Relaxed structures: SnZnS2

Sheets with different numbers of (0001) layers were taken from layered SnZnS2, stacked as in the bulk. Indices refer to the conventional cell of the ordered crystal (P63mc). Each sheet stands free in vacuum, and its atoms and in-plane lattice relaxed.

A sheet of SnZnS2 (P63mc), 1 layer, relaxed in r2SCAN+rVV10:
4
Lattice="3.8089 0 0 -1.9045 3.2986 0 0 0 17.6956" pbc="T T F"
S 0 2.199 6.663
Zn 1.904 1.1 6.926
S 1.904 1.1 9.813
Sn 0 2.199 11.221

A sheet of SnZnS2 (P63mc), 1 layer, relaxed in rVV10:
4
Lattice="3.8674 0 0 -1.9337 3.3493 0 0 0 17.6956" pbc="T T F"
S 0 2.233 6.615
Zn 1.934 1.116 6.922
S 1.934 1.116 9.826
Sn 0 2.233 11.259

A sheet of SnZnS2 (P63mc), 2 layers, relaxed in r2SCAN+rVV10:
8
Lattice="3.7936 0 0 -1.8968 3.2853 0 0 0 25.1812" pbc="T T F"
S 0 2.19 6.407
Zn 1.897 1.095 6.854
S 1.897 1.095 9.559
Sn 0 2.19 10.992
S 1.897 1.095 14.302
Zn 0 2.19 14.755
S 0 2.19 17.444
Sn 1.897 1.095 18.874

A sheet of SnZnS2 (P63mc), 2 layers, relaxed in rVV10:
8
Lattice="3.853 0 0 -1.9265 3.3368 0 0 0 25.1812" pbc="T T F"
S 0 2.225 6.348
Zn 1.926 1.112 6.849
S 1.926 1.112 9.569
Sn 0 2.225 11.027
S 1.926 1.112 14.249
Zn 0 2.225 14.764
S 0 2.225 17.461
Sn 1.926 1.112 18.919

A sheet of SnZnS2 (P63mc), 3 layers, relaxed in r2SCAN+rVV10:
12
Lattice="3.7944 0 0 -1.8972 3.286 0 0 0 32.6668" pbc="T T F"
S 0 2.191 6.464
Zn 1.897 1.095 6.94
S 1.897 1.095 9.564
Sn 0 2.191 11.006
S 1.897 1.095 14.064
Zn 0 2.191 14.646
S 0 2.191 17.193
Sn 1.897 1.095 18.649
S 0 2.191 21.715
Zn 1.897 1.095 22.297
S 1.897 1.095 24.856
Sn 0 2.191 26.302

A sheet of SnZnS2 (P63mc), 3 layers, relaxed in rVV10:
12
Lattice="3.8604 0 0 -1.9302 3.3432 0 0 0 32.6668" pbc="T T F"
S 0 2.229 6.431
Zn 1.93 1.114 6.922
S 1.93 1.114 9.578
Sn 0 2.229 11.041
S 1.93 1.114 14.012
Zn 0 2.229 14.659
S 0 2.229 17.203
Sn 1.93 1.114 18.687
S 0 2.229 21.656
Zn 1.93 1.114 22.301
S 1.93 1.114 24.865
Sn 0 2.229 26.339

A sheet of SnZnS2 (P63mc), 4 layers, relaxed in r2SCAN+rVV10:
16
Lattice="3.795 0 0 -1.8975 3.2866 0 0 0 40.1524" pbc="T T F"
S 0 2.191 6.514
Zn 1.898 1.096 6.991
S 1.898 1.096 9.598
Sn 0 2.191 11.043
S 1.898 1.096 14.014
Zn 0 2.191 14.639
S 0 2.191 17.141
Sn 1.898 1.096 18.608
S 0 2.191 21.567
Zn 1.898 1.096 22.203
S 1.898 1.096 24.702
Sn 0 2.191 26.17
S 1.898 1.096 29.147
Zn 0 2.191 29.771
S 0 2.191 32.291
Sn 1.898 1.096 33.743

A sheet of SnZnS2 (P63mc), 4 layers, relaxed in rVV10:
16
Lattice="3.862 0 0 -1.931 3.3446 0 0 0 40.1524" pbc="T T F"
S 0 2.23 6.424
Zn 1.931 1.115 6.922
S 1.931 1.115 9.567
Sn 0 2.23 11.033
S 1.931 1.115 13.958
Zn 0 2.23 14.631
S 0 2.23 17.146
Sn 1.931 1.115 18.637
S 0 2.23 21.531
Zn 1.931 1.115 22.218
S 1.931 1.115 24.73
Sn 0 2.23 26.221
S 1.931 1.115 29.138
Zn 0 2.23 29.808
S 0 2.23 32.349
Sn 1.931 1.115 33.828
